Relaxed structures: Ti3CoS6

One point defect at a time was put into Ti3CoS6: S vacancy; Co-on-S antisite; Ti vacancy (site 1 of 2). The perfect cell has 30 atoms. Its lattice was held, and the atoms relaxed.

A neutral S vacancy in Ti3CoS6 (R-3), 30-atom cell, relaxed in r2SCAN:
29
Lattice="-2.9257 5.0674 0 2.9257 5.0674 0 0 0 -16.701" pbc="T T T"
S -1.941 3.428 -15.37
S 1.04 5.048 -15.37
S -1.967 6.727 -15.369
Ti 0.02 6.752 -13.998
Ti 0.018 3.373 -13.921
Ti -2.904 5.06 -13.838
S -0.917 5.081 -12.467
S 1.925 6.768 -12.484
S -0.95 8.389 -12.458
Co 0.062 6.731 -11.152
S 0.871 1.607 -9.8
S 0.971 5.16 -9.765
S 0.931 8.242 -9.729
Ti 0.051 3.511 -8.489
Ti 0.049 9.875 -8.411
Ti -0.351 6.678 -8.331
S 1.819 3.365 -6.874
S -1.005 4.93 -6.871
Co 0.068 3.537 -5.456
S 0.973 1.783 -4.267
S -1.879 3.39 -4.264
S 0.974 5.123 -4.212
Ti 0.026 0.054 -2.867
Ti 0.021 6.799 -2.782
Ti 0.025 3.427 -2.722
S -0.941 1.689 -1.337
S -0.997 5.124 -1.343
S -0.912 8.52 -1.349
Co -2.905 5.083 -0.005

A neutral S vacancy in Ti3CoS6 (R-3), 30-atom cell, relaxed in PBEsol:
29
Lattice="-2.8635 4.9596 0 2.8635 4.9596 0 0 0 -16.4679" pbc="T T T"
S 0.944 1.645 -15.196
S -1.903 3.33 -15.198
S 0.98 4.948 -15.199
Ti 0.006 6.611 -13.784
Ti 0.008 3.305 -13.73
Ti -2.854 4.955 -13.672
S -0.928 4.96 -12.255
S 1.896 6.62 -12.273
S -0.95 8.239 -12.247
Co 0.033 6.598 -10.988
S 0.889 1.596 -9.698
S 0.97 5.021 -9.674
S 0.939 8.13 -9.642
Ti 0.063 3.421 -8.336
Ti 0.053 9.72 -8.282
Ti -0.261 6.558 -8.217
S 1.836 3.299 -6.737
S -0.972 4.87 -6.738
Co 0.06 3.434 -5.4
S 0.944 1.704 -4.248
S -1.869 3.303 -4.246
S 0.959 5.005 -4.179
Ti -2.841 4.989 -2.8
Ti 0.013 3.335 -2.695
Ti 0.005 6.643 -2.741
S -0.941 1.658 -1.277
S -0.959 4.995 -1.279
S -0.922 8.303 -1.283
Co -2.855 4.97 -0.004

A neutral Co-on-S antisite in Ti3CoS6 (R-3), 30-atom cell, spin-polarized, relaxed in r2SCAN:
30
Lattice="-2.9257 5.0674 0 2.9257 5.0674 0 0 0 -16.701" pbc="T T T"
S 0.979 1.712 -15.373
S -1.931 3.416 -15.369
S 1 5.084 -15.366
Ti 0.014 6.784 -13.973
Ti 0.018 3.407 -13.933
Ti -2.906 5.096 -13.891
S -0.963 1.73 -12.497
S -0.946 5.101 -12.488
S -0.96 8.463 -12.49
Co 0.035 6.798 -11.139
S 0.993 1.734 -9.755
S -1.918 3.392 -9.75
S 1.009 5.138 -9.776
Ti 0.067 3.491 -8.39
Ti -2.859 5.085 -8.391
Ti -0.026 6.818 -8.328
S 1.961 3.475 -6.875
S -0.931 5.11 -6.876
Co 1.593 6.079 -6.334
Co -0.067 3.274 -5.68
S 0.948 1.688 -4.291
S 0.983 5.105 -4.268
S 0.984 8.405 -4.284
Ti -0.014 3.359 -2.793
Ti -2.894 5.059 -2.849
Ti -0.027 6.779 -2.801
S 1.951 3.397 -1.392
S -0.971 5.076 -1.39
S 1.947 6.749 -1.392
Co 0.005 0.014 -0.03

A neutral Co-on-S antisite in Ti3CoS6 (R-3), 30-atom cell, spin-polarized, relaxed in PBEsol:
30
Lattice="-2.8635 4.9596 0 2.8635 4.9596 0 0 0 -16.4679" pbc="T T T"
S 0.938 1.656 -15.207
S -1.906 3.348 -15.21
S 0.98 4.962 -15.207
Ti 0.005 6.625 -13.79
Ti 0.003 0.011 -13.679
Ti 0.004 3.319 -13.736
S -0.933 4.982 -12.263
S 1.891 6.634 -12.261
S -0.952 8.249 -12.258
Co 0 6.611 -10.975
S 0.933 4.948 -9.685
S 0.941 8.229 -9.666
S -1.866 6.595 -9.65
Ti -0.004 3.288 -8.251
Ti 0 9.917 -8.258
Ti 0.041 6.6 -8.15
S 1.88 3.352 -6.739
S -0.952 4.927 -6.747
Co 1.752 6.176 -6.35
Co -0.009 3.316 -5.506
S 0.938 1.704 -4.283
S -1.878 3.306 -4.273
S 0.981 5.063 -4.312
Ti -2.838 4.991 -2.832
Ti -0.001 6.654 -2.767
Ti 0.01 3.343 -2.738
S -0.938 1.672 -1.321
S 1.932 3.363 -1.323
S -0.959 5.005 -1.319
Co 0.008 0.024 -0.03

A neutral Ti vacancy (site 1 of 2) in Ti3CoS6 (R-3), 30-atom cell, spin-polarized, relaxed in r2SCAN:
{"group": "P-3", "cell": {"a": 5.851, "c": 16.701}, "sites": [["Co", "1a", 0, 0, 0], ["Co", "2d", "1/3", "2/3", 0.6615], ["S", "6g", 0.004, 0.3328, 0.0834], ["S", "6g", 0.0055, 0.3405, 0.7435], ["S", "6g", 0.0219, 0.6767, 0.5846], ["Ti", "2c", 0, 0, 0.1726], ["Ti", "2d", "1/3", "2/3", 0.1708], ["Ti", "2d", "1/3", "2/3", 0.4963], ["Ti", "2d", "1/3", "2/3", 0.8338]]}

A neutral Ti vacancy (site 1 of 2) in Ti3CoS6 (R-3), 30-atom cell, spin-polarized, relaxed in PBEsol:
{"group": "P-3", "cell": {"a": 5.727, "c": 16.468}, "sites": [["Co", "1a", 0, 0, 0], ["Co", "2d", "1/3", "2/3", 0.3367], ["S", "6g", 0.0025, 0.664, 0.2571], ["S", "6g", 0.0027, 0.6719, 0.9218], ["S", "6g", 0.0174, 0.3374, 0.4134], ["Ti", "2c", 0, 0, 0.1709], ["Ti", "2d", "1/3", "2/3", 0.1643], ["Ti", "2d", "1/3", "2/3", 0.5027], ["Ti", "2d", "1/3", "2/3", 0.8326]]}
